Computed properties of YSc2GaN4 (C2/m)

YSc2GaN4 was modelled from YSc2InN4 (C2/m; itself made from ScN by substitution) by replacing In by Ga.

Method
PBEsol: plane-wave DFT (VASP), gave the structure
PBE0: hybrid DFT (VASP), at the PBEsol geometry
PET-MAD-S 1.6: machine-learned potential, relaxed for itself
r2SCAN: meta-GGA DFT (VASP), at the PBEsol geometry

Computing times, on virtual CPUs of a shared server
Method | k-points | One run
PBEsol (VASP) | 8×8×5 | 3.9 min on 2 CPUs
r2SCAN (VASP) | 8×8×5 | 2.8 min on 8 CPUs
PBE0 (VASP) | 5×5×3 | 14 min on 16 CPUs
PET-MAD-S 1.6 | n/a | under 1 s on 1 CPU
One run is the wall time to compute the 8-atom cell from scratch, at fixed geometry with those k-points, plus any analysis of its bands, orbitals and charges, which differs between methods.

The PBE0 k-mesh misses a band edge, which was reached by a step of 0.17 eV along the PBEsol bands.

Properties
Property | Method and value
Band gap (eV) | PBEsol gives 0.47, PBE0 gives 2.30, r2SCAN gives 0.98
Formation energy (eV/atom) | PBEsol gives −1.458, PET-MAD-S 1.6 gives −1.569
Volume per atom (Å³) | PBEsol gives 11.65, PET-MAD-S 1.6 gives 11.79
Bulk modulus (GPa) | PET-MAD-S 1.6 gives 186
Harmonic-mean electron mass (m_e) | PBEsol gives 0.303
Harmonic-mean hole mass (m_e) | PBEsol gives 0.43
Highest TO phonon at Γ (cm⁻¹) | PBEsol gives 628, PET-MAD-S 1.6 gives 642

In PBEsol the gap is indirect; the valence edge is mainly N p; the conduction edge is mainly Sc d and Y d.

Stability
At 0 K, PBEsol finds it unstable, with imaginary vibration at the zone centre (down to 88i cm⁻¹).

Structure
The crystal is monoclinic, C2/m (No. 12), with a = 10.614 Å, b = 3.197 Å, c = 5.552 Å, β = 98.6°. Its sites are N 4i (0.8773, 0, 0.109), 4i (0.3655, 0, 0.625); Sc 4i (0.2495, 0, 0.245); Y 2c (0, 0, 1/2); Ga 2b (0, 1/2, 0). Y has 6 N at 2.32 to 2.36 Å; Sc has 6 N at 2.20 to 2.30 Å; Ga has 6 N at 2.20 to 2.34 Å.